Relaxed structures: MgTe

A uniaxial stress strained MgTe along [111]. Positive strain is tensile. The atoms and the rest of the lattice relaxed, so that the only stress is the imposed one.

MgTe (Fm-3m), -2% uniaxial strain along [111], relaxed in PBE+D3(BJ) (VASP):
{"group": "R-3m", "cell": {"a": 4.175, "c": 9.97}, "sites": [["Mg", "3a", 0, 0, 0], ["Te", "3b", 0, 0, 0.5]]}

MgTe (Fm-3m), -1% uniaxial strain along [111], relaxed in PBE+D3(BJ) (VASP):
{"group": "R-3m", "cell": {"a": 4.164, "c": 10.071}, "sites": [["Mg", "3a", 0, 0, 0], ["Te", "3b", 0, 0, 0.5]]}

MgTe (Fm-3m), +1% uniaxial strain along [111], relaxed in PBE+D3(BJ) (VASP):
{"group": "R-3m", "cell": {"a": 4.143, "c": 10.275}, "sites": [["Mg", "3a", 0, 0, 0], ["Te", "3b", 0, 0, 0.5]]}

MgTe (Fm-3m), +2% uniaxial strain along [111], relaxed in PBE+D3(BJ) (VASP):
{"group": "R-3m", "cell": {"a": 4.134, "c": 10.377}, "sites": [["Mg", "3a", 0, 0, 0], ["Te", "3b", 0, 0, 0.5]]}

MgTe (Fm-3m), +2% uniaxial strain along [111], other dimensions held, relaxed in PBE+D3(BJ) (VASP):
{"group": "R-3m", "cell": {"a": 4.153, "c": 10.377}, "sites": [["Mg", "3a", 0, 0, 0], ["Te", "3b", 0, 0, 0.5]]}
